Relaxed structures: HgZn3S4

In HgZn3S4, every Zn atom was replaced by Mg or Cd. Each began in the structure of HgZn3S4, and the atoms and the lattice relaxed within its symmetry.

HgZn3S4 (R3m), relaxed in PBEsol (VASP):
{"group": "R3m", "cell": {"a": 3.865, "c": 38.353}, "sites": [["Hg", "3a", 0, 0, 0.0025], ["S", "3a", 0, 0, 0.0676], ["S", "3a", 0, 0, 0.3062], ["S", "3a", 0, 0, 0.5603], ["S", "3a", 0, 0, 0.8139], ["Zn", "3a", 0, 0, 0.2461], ["Zn", "3a", 0, 0, 0.4999], ["Zn", "3a", 0, 0, 0.7534]]}

HgZn3S4 (R3m), relaxed in GAM (VASP):
{"group": "R3m", "cell": {"a": 3.974, "c": 39.332}, "sites": [["Hg", "3a", 0, 0, 0.0019], ["S", "3a", 0, 0, 0.0677], ["S", "3a", 0, 0, 0.3063], ["S", "3a", 0, 0, 0.5603], ["S", "3a", 0, 0, 0.8139], ["Zn", "3a", 0, 0, 0.2464], ["Zn", "3a", 0, 0, 0.5], ["Zn", "3a", 0, 0, 0.7536]]}

HgMg3S4 (R3m), relaxed in GAM (VASP):
{"group": "R3m", "cell": {"a": 4.085, "c": 40.036}, "sites": [["Hg", "3a", 0, 0, 0.0014], ["Mg", "3a", 0, 0, 0.2473], ["Mg", "3a", 0, 0, 0.4998], ["Mg", "3a", 0, 0, 0.7519], ["S", "3a", 0, 0, 0.0666], ["S", "3a", 0, 0, 0.3086], ["S", "3a", 0, 0, 0.5611], ["S", "3a", 0, 0, 0.8134]]}

HgCd3S4 (R3m), relaxed in PBEsol (VASP):
{"group": "R3m", "cell": {"a": 4.137, "c": 40.465}, "sites": [["Cd", "3a", 0, 0, 0.2495], ["Cd", "3a", 0, 0, 0.4999], ["Cd", "3a", 0, 0, 0.7502], ["Hg", "3a", 0, 0, 0.0002], ["S", "3a", 0, 0, 0.0631], ["S", "3a", 0, 0, 0.312], ["S", "3a", 0, 0, 0.5624], ["S", "3a", 0, 0, 0.8127]]}

HgCd3S4 (R3m), relaxed in GAM (VASP):
{"group": "R3m", "cell": {"a": 4.256, "c": 41.667}, "sites": [["Cd", "3a", 0, 0, 0.2497], ["Cd", "3a", 0, 0, 0.5], ["Cd", "3a", 0, 0, 0.7506], ["Hg", "3a", 0, 0, 0.9997], ["S", "3a", 0, 0, 0.1873], ["S", "3a", 0, 0, 0.4377], ["S", "3a", 0, 0, 0.6882], ["S", "3a", 0, 0, 0.9367]]}

HgCd3S4 (R3m), held on the lattice of HgZn3S4, relaxed in PBEsol (VASP):
{"group": "R3m", "cell": {"a": 3.864, "c": 38.353}, "sites": [["Cd", "3a", 0, 0, 0.2496], ["Cd", "3a", 0, 0, 0.5002], ["Cd", "3a", 0, 0, 0.7506], ["Hg", "3a", 0, 0, 0.0008], ["S", "3a", 0, 0, 0.063], ["S", "3a", 0, 0, 0.3113], ["S", "3a", 0, 0, 0.562], ["S", "3a", 0, 0, 0.8124]]}

HgCd3S4 (R3m), held on the lattice of HgZn3S4, relaxed in GAM (VASP):
{"group": "R3m", "cell": {"a": 3.974, "c": 39.333}, "sites": [["Cd", "3a", 0, 0, 0.2496], ["Cd", "3a", 0, 0, 0.4999], ["Cd", "3a", 0, 0, 0.7503], ["Hg", "3a", 0, 0, 0.9992], ["S", "3a", 0, 0, 0.1876], ["S", "3a", 0, 0, 0.438], ["S", "3a", 0, 0, 0.6884], ["S", "3a", 0, 0, 0.9369]]}
